Relaxed structures: V3Ge

A uniaxial stress strained V3Ge along [110]. Positive strain is tensile. The atoms and the rest of the lattice relaxed, so that the only stress is the imposed one.

V3Ge (Pm-3n), -1.5% uniaxial strain along [110], relaxed in r2SCAN:
{"group": "Cccm", "cell": {"a": 6.597, "b": 6.738, "c": 4.761}, "sites": [["Ge", "4e", 0.25, 0.25, 0], ["V", "4b", 0, 0.5, 0.25], ["V", "8l", 0.1283, 0.1241, 0.5]]}

V3Ge (Pm-3n), -1.5% uniaxial strain along [110], relaxed in PBEsol:
{"group": "Cccm", "cell": {"a": 6.554, "b": 6.685, "c": 4.74}, "sites": [["Ge", "4e", 0.25, 0.25, 0], ["V", "4b", 0, 0.5, 0.25], ["V", "8l", 0.1294, 0.1248, 0.5]]}

V3Ge (Pm-3n), +3% uniaxial strain along [110], relaxed in r2SCAN:
{"group": "Cccm", "cell": {"a": 6.619, "b": 6.899, "c": 4.697}, "sites": [["Ge", "4e", 0.25, 0.25, 0], ["V", "4b", 0, 0.5, 0.25], ["V", "8l", 0.1279, 0.1194, 0.5]]}

V3Ge (Pm-3n), +3% uniaxial strain along [110], relaxed in PBEsol:
{"group": "Cccm", "cell": {"a": 6.585, "b": 6.853, "c": 4.659}, "sites": [["Ge", "4e", 0.25, 0.25, 0], ["V", "4b", 0, 0.5, 0.25], ["V", "8l", 0.1275, 0.1188, 0.5]]}

V3Ge (Pm-3n), +3% uniaxial strain along [110], other dimensions held, relaxed in r2SCAN:
{"group": "Cccm", "cell": {"a": 6.698, "b": 6.899, "c": 4.736}, "sites": [["Ge", "4e", 0.25, 0.25, 0], ["V", "4b", 0, 0.5, 0.25], ["V", "8l", 0.127, 0.1204, 0.5]]}

V3Ge (Pm-3n), +3% uniaxial strain along [110], other dimensions held, relaxed in PBEsol:
{"group": "Cccm", "cell": {"a": 6.653, "b": 6.853, "c": 4.705}, "sites": [["Ge", "4e", 0.25, 0.25, 0], ["V", "4b", 0, 0.5, 0.25], ["V", "8l", 0.1272, 0.1193, 0.5]]}
